Relaxed structures: GaAl3B2N6

One point defect at a time was put into GaAl3B2N6: Al vacancy (site 2 of 3); Al interstitial. The perfect cell has 36 atoms. Its lattice was held, and the atoms relaxed.

GaAl3B2N6 (Cm), relaxed in PBE (VASP):
{"group": "Cm", "cell": {"a": 11.081, "b": 2.926, "c": 7.536, "beta": 100.13}, "sites": [["Al", "2a", 0.0509, 0, 0.2935], ["Al", "2a", 0.1468, 0.5, 0.6857], ["Al", "2a", 0.1806, 0.5, 0.0924], ["B", "2a", 0.3207, 0, 0.3844], ["B", "2a", 0.4714, 0.5, 0.6172], ["Ga", "2a", 0.3849, 0, 0.9243], ["N", "2a", 0.0111, 0.5, 0.1405], ["N", "2a", 0.1001, 0, 0.5448], ["N", "2a", 0.2226, 0, 0.2351], ["N", "2a", 0.2642, 0.5, 0.8955], ["N", "2a", 0.3677, 0.5, 0.4554], ["N", "2a", 0.479, 0, 0.7313]]}

A neutral Al vacancy (site 2 of 3) in GaAl3B2N6 (Cm), 36-atom cell, spin-polarized, relaxed in PBE (VASP):
35
Lattice="5.526 -4.3886 -0.3984 5.526 4.3886 -0.3984 -0.7885 0 7.4949" pbc="T T T"
Al 7.464 0 0.143
Al 1.918 -1.471 0.553
N 5.555 0 0.575
Al 1.918 1.471 0.553
N 5.553 -2.918 0.654
N 5.553 2.918 0.654
N 7.795 -1.455 1.212
N 7.795 1.455 1.212
N 2.286 0 1.554
Al 5.873 -1.437 1.73
Al 5.873 1.437 1.73
B 8.775 -1.455 2.241
Al 0.257 0 2.195
B 8.775 1.455 2.241
B 3.192 0 2.632
N 9.327 0 2.668
N 3.652 -1.457 3.145
N 3.652 1.457 3.145
N 6.105 -1.413 3.576
N 6.105 1.413 3.576
B 10.307 0 3.855
N 0.746 0 4.036
B 4.729 -1.383 4.231
B 4.729 1.383 4.231
Al 6.636 -2.843 4.624
Al 6.636 2.843 4.624
N 4.524 0 5.012
N 4.756 -2.925 5.095
N 4.756 2.925 5.095
N 7.882 0 6.266
N 2.218 -1.488 6.511
N 2.218 1.488 6.511
Ga 3.558 -2.921 6.606
Ga 3.558 2.921 6.606
Ga 3.459 0 6.651

A neutral Al interstitial in GaAl3B2N6 (Cm), 36-atom cell, spin-polarized, relaxed in PBE (VASP):
37
Lattice="5.526 -4.3886 -0.3984 5.526 4.3886 -0.3984 -0.7885 0 7.4949" pbc="T T T"
Al 7.24 -2.869 -0.028
Al 7.434 0.083 0.118
N 5.584 0.151 0.427
Al 1.937 -1.316 0.596
N 5.537 3.081 0.66
N 5.428 -2.775 0.859
N 7.852 -1.414 1.081
N 7.843 1.523 1.223
N 2.46 0.218 1.469
Al 5.85 1.561 1.703
Al 5.449 -1.159 1.811
B 8.888 -1.288 2.058
Al -0.123 0.058 2.311
B 3.648 0.31 2.335
B 8.637 1.371 2.431
N 9.327 -0.001 2.739
Al 1.912 1.499 2.914
N 3.838 1.776 2.934
N 6.454 -1.549 3.453
N 6.164 1.517 3.577
B 3.899 -0.679 3.693
N 3.303 -1.971 3.805
N 1.03 0.119 3.853
B 10.025 -0.214 4.198
B 4.711 1.634 4.197
Al 6.432 -0.05 4.535
Al 1.652 -1.472 4.644
Al 6.302 -2.922 4.728
N 4.463 0.168 4.82
N 4.601 2.836 5.089
N 4.82 -3.516 5.577
N 7.6 0.053 6.032
N 2.12 1.575 6.424
N 2.196 -1.389 6.493
Ga 3.438 0.12 6.509
Ga 3.44 2.982 6.63
Ga 3.418 -2.886 6.668
